Relaxed structures: MgZn3O4

The Mg and Zn atoms of MgZn3O4 were arranged in different patterns on the sites that they share. All patterns used one cell of 16 atoms with 8 of these sites, and the atoms and the lattice relaxed.

MgZn3O4 (P1), Cm order with 42% unlike pairs, relaxed in PBEsol (VASP):
16
Lattice="-3.2495 1.6272 -4.9277 5.9035 1.6274 -0.0146 2.654 -3.255 -4.9426" pbc="T T T"
O 3.887 0 -8.525
O 0.704 0 -8.103
Mg 0.797 -1.628 -7.015
Zn 3.539 -0.001 -6.571
O 2.535 -1.628 -6.074
O 2.535 1.627 -6.074
O 5.292 0 -5.652
O -0.612 1.627 -5.637
Zn 5.377 -1.628 -4.532
Zn -0.527 0 -4.517
Zn 2.219 -1.627 -4.129
Zn 2.219 1.628 -4.129
O 1.233 0 -3.582
O 3.954 1.627 -3.175
Mg 4.046 0 -2.088
Zn 0.885 -0.001 -1.629

MgZn3O4 (Cm), Cm order with 46% unlike pairs, relaxed in PBEsol (VASP):
{"group": "Cm", "cell": {"a": 10.403, "b": 6.49, "c": 7.648, "beta": 132.72}, "sites": [["Mg", "2a", 0.086, 0, 0.169], ["Mg", "2a", 0.166, 0.5, 0.8336], ["O", "2a", 0.3901, 0, 0.1667], ["O", "2a", 0.3936, 0.5, 0.1637], ["O", "2a", 0.4755, 0.5, 0.8348], ["O", "2a", 0.4766, 0, 0.8341], ["O", "4b", 0.1422, 0.251, 0.6669], ["O", "4b", 0.2257, 0.2504, 0.3332], ["Zn", "2a", 0.0818, 0.5, 0.1679], ["Zn", "2a", 0.1645, 0, 0.8302], ["Zn", "4b", 0.3327, 0.25, 0.6665], ["Zn", "4b", 0.4167, 0.2542, 0.3339]]}

MgZn3O4 (Cc), relaxed in PBEsol (VASP):
{"group": "Cc", "cell": {"a": 6.487, "b": 11.236, "c": 6.12, "beta": 121.74}, "sites": [["Mg", "4a", 0.3765, 0.2925, 0.9992], ["O", "4a", 0.1829, 0.2093, 0.1143], ["O", "4a", 0.1842, 0.291, 0.6207], ["O", "4a", 0.4342, 0.0418, 0.6172], ["O", "4a", 0.4343, 0.4583, 0.1193], ["Zn", "4a", 0.1248, 0.0417, 0.001], ["Zn", "4a", 0.1263, 0.457, 0.4989], ["Zn", "4a", 0.3714, 0.2091, 0.4962]]}
